Trigonal Zr2CrCN2 from first principles

This crystal was built from Zr2VCN2 (P-3m1; itself made from ZrN by substitution) by replacing V by Cr.

Method
Structure relaxed by PBE in the program VASP. Relaxed separately: the machine-learned potential PET-OMat-S.

Computing times, on virtual CPUs of a shared server
Method | k-points | One run
PBE (VASP) | 14×14×5 | 6.2 min on 1 CPU
PET-OMat-S | n/a | 1.5 s on 1 CPU
One run is the wall time to compute the 6-atom cell from scratch, at fixed geometry with those k-points, plus any analysis of its bands, orbitals and charges, which differs between methods.

The formation energy's elemental references include diamond-cubic C. The plasma energy is the unscreened one, from the bands' slopes on the Fermi surface, which was sampled on a fine grid of its own, and not on the k-mesh. It is not the plasmon's energy, which is shifted by transitions between bands. Among metals that have been measured, Drude fits to optical data mostly come within 10% of such values for simple and noble metals. They are up to about 40% lower for transition metals and their compounds, and lower still for strongly correlated ones. The mean over directions is a root mean square. Bulk Zr2CrCN2 was computed with parallel spins. At its relaxed geometry under PBE, the lower of two antiparallel starts ends within 15 meV per magnetic atom, so the true order is left open.

Structure
data_Zr2CrCN2
_symmetry_space_group_name_H-M 'P-3m1'
_symmetry_Int_Tables_number 164
_cell_length_a 3.219
_cell_length_b 3.219
_cell_length_c 7.559
_cell_angle_alpha 90
_cell_angle_beta 90
_cell_angle_gamma 120
loop_
_atom_site_label
_atom_site_fract_x
_atom_site_fract_y
_atom_site_fract_z
C1 0 0 0.5
N1 0.6667 0.3333 0.1435
Cr1 0 0 0
Zr1 0.3333 0.6667 0.3199

Stability
At 0 K, PET-OMat-S finds no imaginary vibration in a supercell of 24 atoms.

Properties
Property | PBE | PET-OMat-S
Formation energy (eV/atom) | −1.028 | −1.051
Spin moment per atom (μB) | 0.39 | n/a
Volume per atom (Å³) | 11.31 | 11.28
Drude plasma energy (mean over directions), in eV | 4.78 | n/a

It has no band gap in PBE, and the states at the Fermi level are mainly Cr d and Zr d.